Orthorhombic K2PbI4 from first principles

This crystal was modelled from Na2PbI4 (Cmmm) by rearranging the Na and Pb atoms into a pattern of space group Imma, then replacing Na by K.

The geometry is from PBEsol (VASP, 520 eV cutoff) under symmetry constraints. Values from the hybrid HSE06 (VASP) and the machine-learned potential PET-OMat-S follow a separate relaxation.

Computing times, on virtual CPUs of a shared Intel Xeon server
Method | k-points | One run
PBEsol (VASP) | 4×4×4 | not given
r2SCAN (GPAW) | 4×4×4 | 34 min on 8 CPUs
DD-RSH-CAM (VASP) | 2×2×2 | not given
HSE06 (VASP) | 2×2×2 | not given
PET-OMat-S | n/a | under 1 s on 1 CPU
One run is the wall time to compute the 14-atom cell from scratch, at fixed geometry with those k-points, plus any analysis of its bands, orbitals and charges, which differs between methods. One run of DD-RSH-CAM (VASP) leaves out the run for its permittivity. Semilocal runs correct the energies, forces and stresses of HSE06 (VASP) for a coarse k-mesh, and a single run's time leaves them out.

A machine-learned potential finds that this structure, once disturbed, distorts and gains at least 39 meV per atom. Spin-orbit coupling is left out of the properties listed below, though the crystal holds I and Pb. The formation energy's elemental references include the I2 molecule. The HSE06 k-mesh is coarse, which can put its gap about 0.05 eV off.

{"space_group": "Imma (No. 74)", "abc_angstrom": [9.558, 13.029, 9.341], "angles": [90, 90, 90], "sites": [["K", "4b", 0, 0, 0.5], ["Pb", "4a", 0, 0, 0], ["I", "4e", 0, 0.25, 0.4998], ["I", "4e", 0, 0.75, 0.017], ["I", "8g", 0.25, 0.0154, 0.75], ["K", "4c", 0.25, 0.25, 0.25]]}

Property | PBEsol | HSE06 | PET-OMat-S
Band gap (eV) | 1.06 | 1.83 | n/a
Formation energy (eV/atom) | −1.177 | −1.201 | −1.147
Volume per atom (Å³) | 41.54 | 44.10 | 44.91
Bulk modulus (GPa) | 16 | n/a | 13

In PBEsol the gap is direct; the valence edge is mainly I p; the conduction edge is mainly Pb p. The hybrid DD-RSH-CAM in the program VASP disagrees on the band gap, giving 2.33 eV.

At 0 K, local-orbital PBEsol in the program SIESTA finds it unstable, with imaginary vibration at the zone centre (down to 26i cm⁻¹).